Relaxed structures: Rb3NbSeTe3

Biaxial strain was applied to Rb3NbSeTe3 in the (0001) plane. Positive strain is tensile. Indices refer to the conventional cell of the ordered crystal (R3m). The atoms and the rest of the lattice relaxed, so that the only stress is the imposed one.

Rb3NbSeTe3 (R3m), -2.4% biaxial strain in the (0001) plane, relaxed in r2SCAN (our DFT code):
{"group": "R3m", "cell": {"a": 12.312, "c": 7.49}, "sites": [["Nb", "3a", 0, 0, 0.3756], ["Rb", "9b", 0.1786, 0.3572, 0.6732], ["Se", "3a", 0, 0, 0.0587], ["Te", "9b", 0.2157, 0.4314, 0.1539]]}

Rb3NbSeTe3 (R3m), -2.4% biaxial strain in the (0001) plane, relaxed in PBEsol (our DFT code):
{"group": "R3m", "cell": {"a": 12.089, "c": 7.38}, "sites": [["Nb", "3a", 0, 0, 0.3757], ["Rb", "9b", 0.178, 0.3561, 0.6743], ["Se", "3a", 0, 0, 0.0553], ["Te", "9b", 0.214, 0.428, 0.1539]]}

Rb3NbSeTe3 (R3m), -2.4% biaxial strain in the (0001) plane, relaxed in LDA (GPAW):
{"group": "R3m", "cell": {"a": 11.786, "c": 7.234}, "sites": [["Nb", "3a", 0, 0, 0.375], ["Rb", "9b", 0.1773, 0.3546, 0.6758], ["Se", "3a", 0, 0, 0.0506], ["Te", "9b", 0.2121, 0.4241, 0.1542]]}

Rb3NbSeTe3 (R3m), -1.2% biaxial strain in the (0001) plane, relaxed in r2SCAN (our DFT code):
{"group": "R3m", "cell": {"a": 12.463, "c": 7.402}, "sites": [["Nb", "3a", 0, 0, 0.3778], ["Rb", "9b", 0.1795, 0.359, 0.6703], ["Se", "3a", 0, 0, 0.0574], ["Te", "9b", 0.217, 0.4339, 0.1565]]}

Rb3NbSeTe3 (R3m), -1.2% biaxial strain in the (0001) plane, relaxed in PBEsol (our DFT code):
{"group": "R3m", "cell": {"a": 12.238, "c": 7.291}, "sites": [["Nb", "3a", 0, 0, 0.3779], ["Rb", "9b", 0.179, 0.358, 0.6714], ["Se", "3a", 0, 0, 0.0538], ["Te", "9b", 0.2153, 0.4306, 0.1566]]}

Rb3NbSeTe3 (R3m), -1.2% biaxial strain in the (0001) plane, relaxed in LDA (GPAW):
{"group": "R3m", "cell": {"a": 11.931, "c": 7.14}, "sites": [["Nb", "3a", 0, 0, 0.3775], ["Rb", "9b", 0.1783, 0.3567, 0.6728], ["Se", "3a", 0, 0, 0.049], ["Te", "9b", 0.2133, 0.4267, 0.1569]]}

Rb3NbSeTe3 (R3m), +1.2% biaxial strain in the (0001) plane, relaxed in r2SCAN (our DFT code):
{"group": "R3m", "cell": {"a": 12.766, "c": 7.276}, "sites": [["Nb", "3a", 0, 0, 0.3802], ["Rb", "9b", 0.1804, 0.3608, 0.6672], ["Se", "3a", 0, 0, 0.0545], ["Te", "9b", 0.2195, 0.439, 0.1598]]}

Rb3NbSeTe3 (R3m), +1.2% biaxial strain in the (0001) plane, relaxed in PBEsol (our DFT code):
{"group": "R3m", "cell": {"a": 12.535, "c": 7.156}, "sites": [["Nb", "3a", 0, 0, 0.3803], ["Rb", "9b", 0.1799, 0.3599, 0.6682], ["Se", "3a", 0, 0, 0.0502], ["Te", "9b", 0.2179, 0.4359, 0.1602]]}

Rb3NbSeTe3 (R3m), +1.2% biaxial strain in the (0001) plane, relaxed in LDA (GPAW):
{"group": "R3m", "cell": {"a": 12.221, "c": 7.007}, "sites": [["Nb", "3a", 0, 0, 0.38], ["Rb", "9b", 0.1793, 0.3586, 0.6695], ["Se", "3a", 0, 0, 0.0454], ["Te", "9b", 0.216, 0.432, 0.1606]]}

Rb3NbSeTe3 (R3m), +2.4% biaxial strain in the (0001) plane, relaxed in r2SCAN (our DFT code):
{"group": "R3m", "cell": {"a": 12.918, "c": 7.225}, "sites": [["Nb", "3a", 0, 0, 0.3809], ["Rb", "9b", 0.1806, 0.3612, 0.6663], ["Se", "3a", 0, 0, 0.053], ["Te", "9b", 0.2207, 0.4414, 0.1609]]}

Rb3NbSeTe3 (R3m), +2.4% biaxial strain in the (0001) plane, relaxed in PBEsol (our DFT code):
{"group": "R3m", "cell": {"a": 12.684, "c": 7.103}, "sites": [["Nb", "3a", 0, 0, 0.3809], ["Rb", "9b", 0.1802, 0.3603, 0.6673], ["Se", "3a", 0, 0, 0.0485], ["Te", "9b", 0.2192, 0.4385, 0.1614]]}

Rb3NbSeTe3 (R3m), +2.4% biaxial strain in the (0001) plane, relaxed in LDA (GPAW):
{"group": "R3m", "cell": {"a": 12.366, "c": 6.954}, "sites": [["Nb", "3a", 0, 0, 0.3806], ["Rb", "9b", 0.1795, 0.3591, 0.6685], ["Se", "3a", 0, 0, 0.0435], ["Te", "9b", 0.2173, 0.4347, 0.1619]]}

Rb3NbSeTe3 (R3m), +2.4% biaxial strain in the (0001) plane, other dimensions held, relaxed in r2SCAN (our DFT code):
{"group": "R3m", "cell": {"a": 12.918, "c": 7.335}, "sites": [["Nb", "3a", 0, 0, 0.3811], ["Rb", "9b", 0.181, 0.3621, 0.6657], ["Se", "3a", 0, 0, 0.0578], ["Te", "9b", 0.2207, 0.4414, 0.1599]]}

Rb3NbSeTe3 (R3m), +2.4% biaxial strain in the (0001) plane, other dimensions held, relaxed in PBEsol (our DFT code):
{"group": "R3m", "cell": {"a": 12.684, "c": 7.218}, "sites": [["Nb", "3a", 0, 0, 0.3811], ["Rb", "9b", 0.1806, 0.3612, 0.6667], ["Se", "3a", 0, 0, 0.0537], ["Te", "9b", 0.2192, 0.4384, 0.1602]]}

Rb3NbSeTe3 (R3m), +2.4% biaxial strain in the (0001) plane, other dimensions held, relaxed in LDA (GPAW):
{"group": "R3m", "cell": {"a": 12.366, "c": 7.068}, "sites": [["Nb", "3a", 0, 0, 0.3808], ["Rb", "9b", 0.1799, 0.3599, 0.668], ["Se", "3a", 0, 0, 0.049], ["Te", "9b", 0.2173, 0.4346, 0.1606]]}
